Relaxed structures: Bi2Sb2S3Te3

One point defect at a time was put into Bi2Sb2S3Te3: S vacancy (site 3 of 3); Te-on-Sb antisite (site 1 of 2); Sb vacancy (site 2 of 2). The perfect cell has 30 atoms. Its lattice was held, and the atoms relaxed.

A neutral S vacancy (site 3 of 3) in Bi2Sb2S3Te3 (Cm), 30-atom cell, relaxed in PBE+D3(BJ) (VASP):
29
Lattice="6.2091 3.5848 -0.0029 6.2029 -3.574 -0.0014 -2.0631 -1.1911 -19.0217" pbc="T T T"
S 2.075 -1.208 -18.823
S 6.194 -1.173 -18.824
S 4.151 2.396 -18.798
Sb -0.011 -0.006 -17.122
Sb 4.139 0.016 -17.116
Sb 8.286 0.003 -17.118
Te 4.139 -2.405 -15.362
Te 2.085 1.204 -15.36
Te 6.189 1.213 -15.364
S 2.079 -1.19 -12.776
S 6.212 -1.179 -12.778
Bi -0.096 -0.055 -11.491
Bi 8.395 -0.046 -11.508
Bi 4.151 0.134 -11.506
S 4.136 -2.414 -9.746
S 2.116 1.222 -9.739
S 6.18 1.215 -9.747
Sb 4.145 2.393 -8.111
Sb 2.077 -1.185 -8.047
Sb 6.215 -1.183 -8.048
Te 0.03 0.017 -6.298
Te 4.142 -0.017 -6.311
Te 8.259 0.021 -6.313
Te 4.13 -2.39 -3.39
Te 2.074 1.197 -3.413
Te 6.198 1.198 -3.391
Bi 2.067 -1.195 -1.534
Bi 6.202 -1.186 -1.535
Bi 4.125 2.382 -1.524

A neutral Te-on-Sb antisite (site 1 of 2) in Bi2Sb2S3Te3 (Cm), 30-atom cell, relaxed in PBE+D3(BJ) (VASP):
30
Lattice="6.2091 3.5848 -0.0029 6.2029 -3.574 -0.0014 -2.0631 -1.1911 -19.0217" pbc="T T T"
S 4.036 2.33 -18.88
S 2.04 -1.186 -18.803
S 6.196 -1.214 -18.804
Sb 4.105 0.019 -17.182
Sb 8.272 -0.029 -17.183
Te -0.023 -0.014 -17.075
Te 4.15 -2.379 -15.416
Te 6.217 1.21 -15.417
Te 2.218 1.281 -15.319
S 2.108 -1.187 -12.867
S 6.229 -1.156 -12.868
S 4.168 2.406 -12.86
Bi 4.169 0.018 -11.45
Bi 8.303 0.027 -11.452
Bi 0.03 0.017 -11.443
S 4.17 -2.377 -9.723
S 2.097 1.21 -9.703
S 6.229 1.226 -9.724
Sb 2.089 -1.171 -8.017
Sb 6.234 -1.179 -8.019
Sb 4.158 2.401 -8.046
Te 0.022 0.013 -6.261
Te 4.159 0.022 -6.269
Te 8.302 0.017 -6.27
Te 4.096 -2.399 -3.394
Te 1.999 1.154 -3.434
Te 6.173 1.173 -3.396
Bi 2.023 -1.206 -1.551
Bi 6.17 -1.219 -1.552
Bi 4.092 2.362 -1.539

A neutral Sb vacancy (site 2 of 2) in Bi2Sb2S3Te3 (Cm), 30-atom cell, relaxed in PBE+D3(BJ) (VASP):
29
Lattice="6.2091 3.5848 -0.0029 6.2029 -3.574 -0.0014 -2.0631 -1.1911 -19.0217" pbc="T T T"
S 2.084 -1.221 -18.892
S 6.188 -1.159 -18.893
S 4.153 2.397 -18.905
Sb 0 0 -17.169
Sb 4.139 -0.002 -17.162
Sb 8.271 0.012 -17.164
Te 4.139 -2.378 -15.405
Te 2.069 1.195 -15.397
Te 6.214 1.2 -15.406
S 2.08 -1.207 -12.789
S 6.198 -1.169 -12.79
S 4.113 2.375 -12.826
Bi -0.013 -0.007 -11.346
Bi 4.143 0.01 -11.335
Bi 8.283 0.009 -11.336
S 4.152 -2.301 -9.655
S 1.967 1.136 -9.659
S 6.286 1.172 -9.657
Sb 2.094 -1.179 -7.92
Sb 6.229 -1.171 -7.922
Te 8.377 -0.041 -6.278
Te 4.147 0.116 -6.276
Te -0.007 -0.004 -6.231
Te 2.064 1.191 -3.552
Te 4.126 -2.388 -3.523
Te 6.198 1.193 -3.524
Bi 2.057 -1.192 -1.646
Bi 6.199 -1.197 -1.647
Bi 4.131 2.385 -1.615
